Relaxed structures: Co2Ni2SnSi

In Co2Ni2SnSi, every Si atom was replaced by Al or Ge. Each began in the structure of Co2Ni2SnSi, and the atoms and the lattice relaxed within its symmetry.

Co2Ni2SnSi (Pmc21), spin-polarized, relaxed in PBEsol (VASP):
{"group": "Pmc2_1", "cell": {"a": 3.789, "b": 7.387, "c": 5.118}, "sites": [["Co", "2a", 0, 0.0366, 0.581], ["Co", "2b", 0.5, 0.4679, 0.464], ["Ni", "2a", 0, 0.3385, 0.1413], ["Ni", "2b", 0.5, 0.2084, 0.8203], ["Si", "2a", 0, 0.3579, 0.6909], ["Sn", "2b", 0.5, 0.1432, 0.3025]]}

Co2Ni2AlSn (Pmc21), held on the lattice of Co2Ni2SnSi, spin-polarized, relaxed in PBEsol (VASP):
{"group": "Pmc2_1", "cell": {"a": 3.789, "b": 7.387, "c": 5.118}, "sites": [["Al", "2a", 0, 0.3519, 0.6739], ["Co", "2a", 0, 0.0096, 0.5812], ["Co", "2b", 0.5, 0.4893, 0.4344], ["Ni", "2a", 0, 0.3332, 0.1398], ["Ni", "2b", 0.5, 0.189, 0.8395], ["Sn", "2b", 0.5, 0.155, 0.3313]]}
